Relaxed structures: Ba3ZrTi2O9

In Ba3ZrTi2O9, every Zr atom was replaced by Sn or Hf. Each began in the structure of Ba3ZrTi2O9, and the atoms and the lattice relaxed within its symmetry.

Ba3SnTi2O9 (Cmmm), unstable to distortion according to a learned potential, relaxed in PBEsol:
{"group": "Cmmm", "cell": {"a": 5.68, "b": 17.04, "c": 4.031}, "sites": [["Ba", "2a", 0, 0, 0], ["Ba", "4i", 0, 0.3303, 0], ["O", "2b", 0, 0.5, 0], ["O", "4f", 0.25, 0.25, 0.5], ["O", "4i", 0, 0.169, 0], ["O", "8q", 0.2421, 0.0863, 0.5], ["Sn", "2c", 0, 0.5, 0.5], ["Ti", "4j", 0, 0.1678, 0.5]]}

Ba3HfTi2O9 (Cmmm), unstable to distortion according to a learned potential, relaxed in r2SCAN:
{"group": "Cmmm", "cell": {"a": 5.725, "b": 17.169, "c": 4.075}, "sites": [["Ba", "2a", 0, 0, 0], ["Ba", "4i", 0, 0.3295, 0], ["Hf", "2c", 0, 0.5, 0.5], ["O", "2b", 0, 0.5, 0], ["O", "4f", 0.25, 0.25, 0.5], ["O", "4i", 0, 0.1683, 0], ["O", "8q", 0.2414, 0.0864, 0.5], ["Ti", "4j", 0, 0.1675, 0.5]]}

Ba3HfTi2O9 (Cmmm), unstable to distortion according to a learned potential, relaxed in PBEsol:
{"group": "Cmmm", "cell": {"a": 5.692, "b": 17.073, "c": 4.053}, "sites": [["Ba", "2a", 0, 0, 0], ["Ba", "4i", 0, 0.3294, 0], ["Hf", "2c", 0, 0.5, 0.5], ["O", "2b", 0, 0.5, 0], ["O", "4f", 0.25, 0.25, 0.5], ["O", "4i", 0, 0.1686, 0], ["O", "8q", 0.2413, 0.0865, 0.5], ["Ti", "4j", 0, 0.1677, 0.5]]}
